Computed properties of Ir2PtNi (P4/mmm)

This crystal was built from Ir2CoNi (I-4m2) by replacing Co by Pt, then relaxing it anew from a structure of space group P4/mmm.

r2SCAN: meta-GGA DFT (our DFT code), gave the structure
HSE06: hybrid DFT (our DFT code), at the r2SCAN geometry
PBEsol: plane-wave DFT (our DFT code), relaxed for itself

Computing times, on virtual CPUs of a shared AMD EPYC server
Method | k-points | One run
r2SCAN (our DFT code) | 14×14×5 | 36 s on 1 CPU
r2SCAN (VASP) | 14×14×5 | not given
PBEsol (our DFT code) | 14×14×5 | 23 s on 1 CPU
MS-PBEl (VASP) | 14×14×5 | not given
r2SCAN (our DFT code, second run) | 14×14×5 | 48 s on 1 CPU
HSE06 (our DFT code) | 11×11×4 | 52 s on 2 CPUs
RPA@r2SCAN (VASP) | n/a | not given
PBEsol+DMFT (w2dynamics) | 12×12×6 | not given
One run is the wall time to compute the 4-atom cell from scratch, at fixed geometry with those k-points, plus any analysis of its bands, orbitals and charges, which differs between methods. The RPA's time for a cell covers about twenty starts of its program, on the primitive cell and several k-meshes, which count as one run. DMFT's k-points and times are for primitive cells, which can have fewer atoms, and one run covers its bands and all the iterations of its loop.

The properties listed below are for a state with no moment on Ni. HSE06 tends to make a metal's bands too wide and its moments too large, so a GGA is often nearer to measurement. The density of states is a broadened average over interpolated bands, and can be 20% or more from the value at the Fermi level itself.

data_Ir2PtNi
_symmetry_space_group_name_H-M 'P4/mmm'
_symmetry_Int_Tables_number 123
_cell_length_a 2.72
_cell_length_b 2.72
_cell_length_c 7.322
_cell_angle_alpha 90
_cell_angle_beta 90
_cell_angle_gamma 90
loop_
_atom_site_label
_atom_site_fract_x
_atom_site_fract_y
_atom_site_fract_z
Pt1 0 0 0
Ni1 0 0 0.5
Ir1 0.5 0.5 0.2706

At 0 K, PBEsol finds no imaginary vibration at the zone centre. In r2SCAN another structure, of space group Pmm2, lies 75 meV/atom lower. The RPA's numerical error is about 5 meV per atom in a crystal with a clear gap and 15 in one without, or at times three times that, so it doesn't resolve smaller differences. Its formation energies count from magnetic elements whose own energies can be 0.1 to 0.2 eV per atom off. In RPA@r2SCAN (VASP), at the r2SCAN geometry, this crystal's formation energy from the elements is 0.085 eV/atom, and another structure, of space group Pmm2, lies 100 meV/atom lower.

Property | Method and value
Formation energy (eV/atom) | r2SCAN gives 0.087, PBEsol gives 0.082
Volume per atom (Å³) | r2SCAN gives 13.54, PBEsol gives 13.39
Bulk modulus (GPa) | PBEsol gives 323
Density of states at E_F (states/eV per atom) | r2SCAN gives 1.15, HSE06 gives 0.92, PBEsol gives 1.23
Shear modulus (GPa) | PBEsol gives 149
Debye temperature from elasticity (K) | PBEsol gives 385

It has no band gap in r2SCAN, and the states at the Fermi level are mainly Ir d and Ni d. It has none in HSE06 either. Dynamical mean-field theory (PBEsol+DMFT in w2dynamics; U = 8.5 eV and J = 0.93 eV on Ni d) describes the paramagnet at 600 K. Such results depend on U and J. The paramagnet is a Fermi liquid. It has a mass enhancement of 1.1 and no large unscreened d moment.